Relaxed structures: CaPbTi2O6

In CaPbTi2O6, every Ti atom was replaced by Zr, Sn or Hf. Each began in the structure of CaPbTi2O6, and the atoms and the lattice relaxed within its symmetry.

CaPbTi2O6 (P4mm), relaxed in PBEsol (VASP):
{"group": "P4mm", "cell": {"a": 3.851, "c": 8.115}, "sites": [["Ca", "1a", 0, 0, 0.4369], ["O", "1b", 0.5, 0.5, 0.4916], ["O", "1b", 0.5, 0.5, 0.9966], ["O", "2c", 0, 0.5, 0.2592], ["O", "2c", 0, 0.5, 0.7427], ["Pb", "1a", 0, 0, 0.9498], ["Ti", "1b", 0.5, 0.5, 0.2206], ["Ti", "1b", 0.5, 0.5, 0.7105]]}

CaPbSn2O6 (P4mm), held on the lattice of CaPbTi2O6, relaxed in PBEsol (VASP):
{"group": "P4mm", "cell": {"a": 3.851, "c": 8.111}, "sites": [["Ca", "1a", 0, 0, 0.4417], ["O", "1b", 0.5, 0.5, 0.4788], ["O", "1b", 0.5, 0.5, 0.9778], ["O", "2c", 0, 0.5, 0.2607], ["O", "2c", 0, 0.5, 0.7477], ["Pb", "1a", 0, 0, 0.9557], ["Sn", "1b", 0.5, 0.5, 0.2213], ["Sn", "1b", 0.5, 0.5, 0.7178]]}
